Relaxed structures: Mn2TiS4

Films of Mn2TiS4 were cut with (010) or (110) faces. Each has the bulk's composition, and bare surfaces. Indices refer to the conventional cell of the ordered crystal (C2/m). The in-plane lattice was held at the bulk's, and all atoms relaxed.

The (110) surface of Mn2TiS4 (C2/m), 9.4 Å film, spin-polarized, relaxed in PBEsol:
21
Lattice="5.872 0 0 -2.8249 5.7418 0 0 0 21.5746" pbc="T T F"
S -1.959 4.875 6.433
S 1.684 2.431 6.782
Mn -0.027 3.865 7.107
Ti 0.167 0.941 7.769
S 1.102 5.555 7.959
Mn 2.78 3.938 8.245
S -1.048 2.79 8.815
S 1.008 0.003 9.681
Mn 0.204 4.572 9.853
S 1.987 3.249 10.338
Ti 0 1.88 10.787
S 3.885 0.51 11.236
Mn 2.843 4.929 11.721
S -1.008 3.756 11.893
S 1.048 0.969 12.76
Mn 0.267 5.563 13.33
S 1.945 3.946 13.615
Ti -0.167 2.818 13.806
Mn 3.075 5.636 14.468
S 4.188 1.329 14.792
S -0.866 4.626 15.141
